Relaxed structures: Cu3AsS4

In Cu3AsS4, one Cu atom in 12 was replaced by V, W or Ir. All runs used one cell of 32 atoms, in which the atoms and the lattice relaxed.

V substituting for Cu in Cu3AsS4 (P-43m), 1 in 12, relaxed in r2SCAN:
{"group": "I-42m", "cell": {"a": 10.698, "c": 10.442}, "sites": [["As", "8i", 0.2464, 0.2464, 0.0039], ["Cu", "2a", 0, 0, 0], ["Cu", "4c", 0, 0.5, 0], ["Cu", "16j", 0.0098, 0.25, 0.748], ["S", "8i", 0.1087, 0.1087, 0.3631], ["S", "8i", 0.1234, 0.1234, 0.8809], ["S", "16j", 0.119, 0.3712, 0.1298], ["V", "2b", 0, 0, 0.5]]}

V substituting for Cu in Cu3AsS4 (P-43m), 1 in 12, relaxed in PBEsol:
{"group": "I-42m", "cell": {"a": 10.603, "c": 10.366}, "sites": [["As", "8i", 0.2472, 0.2472, 0.0029], ["Cu", "2a", 0, 0, 0], ["Cu", "4c", 0, 0.5, 0], ["Cu", "16j", 0.0087, 0.2503, 0.7484], ["S", "8i", 0.1099, 0.1099, 0.363], ["S", "8i", 0.1221, 0.1221, 0.8783], ["S", "16j", 0.1178, 0.3736, 0.1304], ["V", "2b", 0, 0, 0.5]]}

W substituting for Cu in Cu3AsS4 (P-43m), 1 in 12, relaxed in r2SCAN:
{"group": "I-42m", "cell": {"a": 10.823, "c": 10.389}, "sites": [["As", "8i", 0.2428, 0.2428, 0.0043], ["Cu", "2a", 0, 0, 0], ["Cu", "4c", 0, 0.5, 0], ["Cu", "16j", 0.0133, 0.252, 0.7488], ["S", "8i", 0.11, 0.11, 0.3601], ["S", "8i", 0.1213, 0.1213, 0.8809], ["S", "16j", 0.1174, 0.3699, 0.1303], ["W", "2b", 0, 0, 0.5]]}

W substituting for Cu in Cu3AsS4 (P-43m), 1 in 12, relaxed in PBEsol:
{"group": "I-42m", "cell": {"a": 10.708, "c": 10.326}, "sites": [["As", "8i", 0.2439, 0.2439, 0.0037], ["Cu", "2a", 0, 0, 0], ["Cu", "4c", 0, 0.5, 0], ["Cu", "16j", 0.0118, 0.2518, 0.7487], ["S", "8i", 0.1118, 0.1118, 0.3597], ["S", "8i", 0.1204, 0.1204, 0.8782], ["S", "16j", 0.1163, 0.3726, 0.1307], ["W", "2b", 0, 0, 0.5]]}

Ir substituting for Cu in Cu3AsS4 (P-43m), 1 in 12, relaxed in r2SCAN:
{"group": "I-42m", "cell": {"a": 10.733, "c": 10.225}, "sites": [["As", "8i", 0.2401, 0.2401, 0.9994], ["Cu", "2a", 0, 0, 0], ["Cu", "4c", 0, 0.5, 0], ["Cu", "16j", 0.003, 0.2487, 0.2564], ["Ir", "2b", 0, 0, 0.5], ["S", "8i", 0.1178, 0.1178, 0.8671], ["S", "8i", 0.1249, 0.1249, 0.3838], ["S", "16j", 0.1225, 0.373, 0.1279]]}

Ir substituting for Cu in Cu3AsS4 (P-43m), 1 in 12, relaxed in PBEsol:
{"group": "I-42m", "cell": {"a": 10.652, "c": 10.185}, "sites": [["As", "8i", 0.2409, 0.2409, 0.9991], ["Cu", "2a", 0, 0, 0], ["Cu", "4c", 0, 0.5, 0], ["Cu", "16j", 0.0019, 0.2493, 0.2552], ["Ir", "2b", 0, 0, 0.5], ["S", "8i", 0.1168, 0.1168, 0.8662], ["S", "8i", 0.1232, 0.1232, 0.3791], ["S", "16j", 0.1206, 0.3755, 0.1292]]}
